Relaxed structures: TaP2

In TaP2, a fraction x of the P atoms was replaced by As. Every composition used one cell of 12 atoms with 8 of these sites, and the atoms and the lattice relaxed.

TaP2 (P-1), relaxed in GAM (VASP):
{"group": "P-1", "cell": {"a": 3.125, "b": 4.515, "c": 6.923, "alpha": 80.49, "beta": 76.98, "gamma": 69.75}, "sites": [["P", "2i", 0.1396, 0.2428, 0.4774], ["P", "2i", 0.3868, 0.3051, 0.9209], ["Ta", "2i", 0.1541, 0.8914, 0.8004]]}

TaP2 (P-1), relaxed in HSE06 (our DFT code):
{"group": "P-1", "cell": {"a": 3.266, "b": 4.71, "c": 6.779, "alpha": 79.14, "beta": 76.06, "gamma": 69.71}, "sites": [["P", "2i", 0.1326, 0.2593, 0.475], ["P", "2i", 0.404, 0.2938, 0.8985], ["Ta", "2i", 0.1598, 0.8803, 0.7999]]}

TaP2 (P-1), relaxed in HISS (our DFT code):
{"group": "P-1", "cell": {"a": 3.261, "b": 4.697, "c": 6.755, "alpha": 79.19, "beta": 76.03, "gamma": 69.69}, "sites": [["P", "2i", 0.1318, 0.2605, 0.4754], ["P", "2i", 0.4041, 0.293, 0.899], ["Ta", "2i", 0.16, 0.88, 0.7998]]}

Ta4AsP7 (P1), relaxed in PBEsol (our DFT code):
12
Lattice="-4.435 1.629 -0.0097 -0.0005 6.5145 0.0007 -0.775 -1.6293 -6.575" pbc="T T T"
P -1.982 -0.004 -5.897
P -1.991 3.259 -5.909
Ta -4.52 3.252 -5.274
Ta -4.501 6.517 -5.298
P -3.693 1.631 -3.462
P -3.808 4.879 -3.469
P -1.502 1.627 -3.12
As -1.546 4.894 -3.136
Ta -0.664 0.016 -1.298
Ta -0.674 3.242 -1.287
P -3.186 3.262 -0.673
P -3.197 6.51 -0.681

Ta4AsP7 (P1), relaxed in GAM (VASP):
12
Lattice="-4.2861 1.5755 0.0167 0.0019 6.3068 0.0023 -0.7112 -1.5791 -6.7443" pbc="T T T"
P -1.923 -0.008 -6.178
P -1.928 3.155 -6.191
Ta -4.373 3.143 -5.394
Ta -4.353 6.305 -5.412
P -3.581 1.595 -3.522
P -3.763 4.696 -3.523
P -1.362 1.575 -3.211
As -1.476 4.747 -3.226
Ta -0.577 0.019 -1.322
Ta -0.597 3.135 -1.309
P -3.015 3.159 -0.528
P -3.025 6.297 -0.536

Ta4AsP7 (P1), relaxed in HSE06 (our DFT code):
12
Lattice="-4.4464 1.6397 -0.0065 -0.0007 6.5572 0.0007 -0.7722 -1.6399 -6.5848" pbc="T T T"
P -1.975 -0.004 -5.91
P -1.985 3.28 -5.921
Ta -4.528 3.275 -5.275
Ta -4.508 6.56 -5.301
P -3.693 1.641 -3.464
P -3.8 4.911 -3.471
P -1.517 1.637 -3.126
As -1.551 4.926 -3.143
Ta -0.667 0.016 -1.301
Ta -0.677 3.263 -1.291
P -3.202 3.284 -0.667
P -3.213 6.553 -0.675

Ta4AsP7 (P1), relaxed in HISS (our DFT code):
12
Lattice="-4.4305 1.6363 -0.0042 -0.0003 6.5445 0.0006 -0.7661 -1.6366 -6.5633" pbc="T T T"
P -1.964 -0.003 -5.895
P -1.973 3.273 -5.905
Ta -4.508 3.268 -5.255
Ta -4.489 6.547 -5.28
P -3.776 4.902 -3.457
P -3.674 1.638 -3.449
P -1.515 1.634 -3.117
As -1.546 4.916 -3.134
Ta -0.665 0.015 -1.297
Ta -0.674 3.257 -1.288
P -3.193 3.277 -0.659
P -3.203 6.541 -0.667

Ta4As5P3 (P1), relaxed in GAM (VASP):
12
Lattice="-4.5612 1.6304 0.0108 0.001 6.524 -0.0008 -0.7661 -1.6304 -6.7171" pbc="T T T"
P -1.955 3.259 -6.089
As -2.03 0.006 -5.995
Ta -4.581 3.288 -5.361
Ta -4.639 6.495 -5.347
P -3.938 1.63 -3.528
P -3.945 4.893 -3.508
As -1.581 1.633 -3.214
As -1.601 4.891 -3.204
Ta -0.631 -0.016 -1.328
Ta -0.642 3.279 -1.317
As -3.214 3.259 -0.671
As -3.199 6.527 -0.681

Ta4As5P3 (P1), relaxed in HSE06 (our DFT code):
12
Lattice="-4.583 1.6745 0.005 -0.0007 6.6957 -0.0001 -0.7778 -1.6737 -6.6456" pbc="T T T"
P -1.989 3.347 -5.97
As -2.036 0.003 -5.915
Ta -4.613 3.364 -5.307
Ta -4.659 6.679 -5.296
P -3.887 1.675 -3.507
P -3.897 5.021 -3.493
As -1.588 1.679 -3.162
As -1.605 5.017 -3.154
Ta -0.67 -0.011 -1.323
Ta -0.68 3.36 -1.312
As -3.28 3.348 -0.7
As -3.267 6.697 -0.706

Ta4As5P3 (P1), relaxed in HISS (our DFT code):
12
Lattice="-4.566 1.6722 0.0059 -0.0006 6.6871 -0.0002 -0.7737 -1.6715 -6.6205" pbc="T T T"
P -1.979 3.343 -5.951
As -2.026 0.003 -5.898
Ta -4.595 3.36 -5.285
Ta -4.64 6.67 -5.274
P -3.864 1.672 -3.493
P -3.872 5.015 -3.479
As -1.586 1.677 -3.151
As -1.601 5.01 -3.143
Ta -0.669 -0.011 -1.318
Ta -0.679 3.356 -1.307
As -3.272 3.344 -0.693
As -3.259 6.688 -0.699

Ta2As3P (P1), relaxed in r2SCAN (our DFT code):
12
Lattice="-4.6285 1.6974 0.01 -0.0001 6.7892 0.0001 -0.7783 -1.6974 -6.67" pbc="T T T"
As -2.036 0 -5.956
As -2.036 3.394 -5.956
Ta -4.674 3.395 -5.306
Ta -4.674 6.789 -5.306
P -3.918 1.698 -3.519
P -3.918 5.093 -3.519
As -1.603 1.696 -3.161
As -1.603 5.091 -3.161
Ta -0.677 0 -1.34
Ta -0.677 3.395 -1.34
As -3.313 3.395 -0.698
As -3.313 6.789 -0.697

Ta2As3P (P1), relaxed in PBEsol (our DFT code):
12
Lattice="-4.6149 1.6725 0.0019 -0.0003 6.6891 0.0002 -0.7874 -1.6724 -6.6341" pbc="T T T"
As -2.048 0 -5.907
As -2.048 3.344 -5.907
Ta -4.667 3.345 -5.29
Ta -4.667 6.689 -5.29
P -3.926 1.673 -3.5
P -3.926 5.018 -3.5
As -1.601 1.672 -3.152
As -1.601 5.016 -3.151
Ta -0.674 0 -1.329
Ta -0.674 3.344 -1.328
As -3.292 3.345 -0.719
As -3.292 6.689 -0.718

Ta2As3P (P1), relaxed in GAM (VASP):
12
Lattice="-4.6164 1.6427 0.0114 0.001 6.5736 -0.0008 -0.7742 -1.6427 -6.7206" pbc="T T T"
As -2.04 0 -6.012
As -2.039 3.287 -6.012
Ta -4.656 3.287 -5.344
Ta -4.656 6.573 -5.344
P -3.974 1.644 -3.528
P -3.973 4.931 -3.528
As -1.609 1.643 -3.212
As -1.608 4.93 -3.212
Ta -0.64 0 -1.347
Ta -0.64 3.287 -1.347
As -3.251 3.287 -0.686
As -3.251 6.573 -0.687

Ta2As3P (P1), relaxed in HSE06 (our DFT code):
12
Lattice="-4.6161 1.6848 0.007 -0.0009 6.7366 0.0007 -0.7804 -1.6848 -6.6508" pbc="T T T"
As -2.037 -0.001 -5.93
As -2.038 3.368 -5.93
Ta -4.665 3.368 -5.295
Ta -4.665 6.737 -5.294
P -3.91 1.685 -3.507
P -3.911 5.053 -3.506
As -1.604 1.684 -3.158
As -1.604 5.052 -3.158
Ta -0.675 0 -1.335
Ta -0.676 3.368 -1.335
As -3.3 3.369 -0.706
As -3.3 6.737 -0.705

Ta2As3P (P1), relaxed in HISS (our DFT code):
12
Lattice="-4.5978 1.6815 0.01 -0.0001 6.7254 -0.0001 -0.7728 -1.6812 -6.6283" pbc="T T T"
As -2.024 0 -5.915
As -2.024 3.363 -5.915
Ta -4.642 3.363 -5.273
Ta -4.642 6.726 -5.273
P -3.883 1.682 -3.491
P -3.883 5.045 -3.492
As -1.6 1.68 -3.149
As -1.6 5.043 -3.149
Ta -0.674 0 -1.33
Ta -0.674 3.363 -1.33
As -3.29 3.363 -0.696
As -3.29 6.725 -0.696

TaAs2 (P-1), relaxed in GAM (VASP):
{"group": "P-1", "cell": {"a": 3.324, "b": 4.985, "c": 7.098, "alpha": 91.66, "beta": 103.54, "gamma": 109.46}, "sites": [["As", "2i", 0.2976, 0.6994, 0.8959], ["As", "2i", 0.3824, 0.2396, 0.5248], ["Ta", "2i", 0.0396, 0.8853, 0.1938]]}

TaAs2 (P-1), relaxed in HSE06 (our DFT code):
{"group": "P-1", "cell": {"a": 3.393, "b": 4.967, "c": 7.006, "alpha": 91.53, "beta": 104.01, "gamma": 109.96}, "sites": [["As", "2i", 0.2986, 0.7039, 0.893], ["As", "2i", 0.3879, 0.2487, 0.5271], ["Ta", "2i", 0.0388, 0.8816, 0.1959]]}

TaAs2 (started in P-1), relaxed in HISS (our DFT code):
{"group": "C2/m", "cell": {"a": 9.295, "b": 3.387, "c": 7.746, "beta": 119.76}, "sites": [["As", "4i", 0.0945, 0.5, 0.8937], ["As", "4i", 0.1384, 0, 0.5267], ["Ta", "4i", 0.1574, 0, 0.1963]]}
